Relaxed structures: TiRuAl2

In TiRuAl2, one Ti atom in 16 was replaced by Sc or Zr. All runs used one cell of 64 atoms, in which the atoms and the lattice relaxed.

Sc substituting for Ti in TiRuAl2 (F-43m), 1 in 16, relaxed in r2SCAN:
{"group": "I-43m", "cell": {"a": 12.257}, "sites": [["Al", "8c", 0.1275, 0.1275, 0.1275], ["Al", "8c", 0.25, 0.25, 0.75], ["Al", "12d", 0, 0.25, 0.5], ["Al", "12e", 0, 0, 0.2495], ["Al", "24g", 0.1249, 0.1249, 0.6253], ["Ru", "8c", 0.1291, 0.1291, 0.8709], ["Ru", "24g", 0.1248, 0.375, 0.625], ["Sc", "2a", 0, 0, 0], ["Ti", "6b", 0, 0, 0.5], ["Ti", "24g", 0.0002, 0.2505, 0.7495]]}

Sc substituting for Ti in TiRuAl2 (F-43m), 1 in 16, relaxed in PBEsol:
{"group": "I-43m", "cell": {"a": 12.214}, "sites": [["Al", "8c", 0.1274, 0.1274, 0.1274], ["Al", "8c", 0.25, 0.25, 0.25], ["Al", "12d", 0, 0.25, 0.5], ["Al", "12e", 0, 0, 0.2494], ["Al", "24g", 0.1249, 0.1249, 0.6254], ["Ru", "8c", 0.129, 0.129, 0.871], ["Ru", "24g", 0.1248, 0.375, 0.625], ["Sc", "2a", 0, 0, 0], ["Ti", "6b", 0, 0, 0.5], ["Ti", "24g", 0.0001, 0.2505, 0.7495]]}

Zr substituting for Ti in TiRuAl2 (F-43m), 1 in 16, relaxed in r2SCAN:
{"group": "I-43m", "cell": {"a": 12.264}, "sites": [["Al", "8c", 0.1292, 0.1292, 0.1292], ["Al", "8c", 0.2494, 0.2494, 0.7506], ["Al", "12d", 0, 0.25, 0.5], ["Al", "12e", 0, 0, 0.2502], ["Al", "24g", 0.1249, 0.3751, 0.3751], ["Ru", "8c", 0.1282, 0.1282, 0.8718], ["Ru", "24g", 0.1249, 0.375, 0.625], ["Ti", "6b", 0, 0, 0.5], ["Ti", "24g", 0.0006, 0.2507, 0.7493], ["Zr", "2a", 0, 0, 0]]}

Zr substituting for Ti in TiRuAl2 (F-43m), 1 in 16, relaxed in PBEsol:
{"group": "I-43m", "cell": {"a": 12.221}, "sites": [["Al", "8c", 0.1292, 0.1292, 0.1292], ["Al", "8c", 0.2494, 0.2494, 0.7506], ["Al", "12d", 0, 0.25, 0.5], ["Al", "12e", 0, 0, 0.25], ["Al", "24g", 0.1249, 0.1249, 0.625], ["Ru", "8c", 0.1281, 0.1281, 0.8719], ["Ru", "24g", 0.1249, 0.375, 0.625], ["Ti", "6b", 0, 0, 0.5], ["Ti", "24g", 0.0005, 0.2507, 0.7493], ["Zr", "2a", 0, 0, 0]]}

Zr substituting for Ti in TiRuAl2 (F-43m), 1 in 16, relaxed in HSE06:
{"group": "I-43m", "cell": {"a": 12.218}, "sites": [["Al", "8c", 0.1293, 0.1293, 0.1293], ["Al", "8c", 0.2493, 0.2493, 0.7507], ["Al", "12d", 0, 0.25, 0.5], ["Al", "12e", 0, 0, 0.2501], ["Al", "24g", 0.1249, 0.1249, 0.6249], ["Ru", "8c", 0.1282, 0.1282, 0.8718], ["Ru", "24g", 0.1249, 0.3751, 0.6249], ["Ti", "6b", 0, 0, 0.5], ["Ti", "24g", 0.0006, 0.2508, 0.7492], ["Zr", "2a", 0, 0, 0]]}
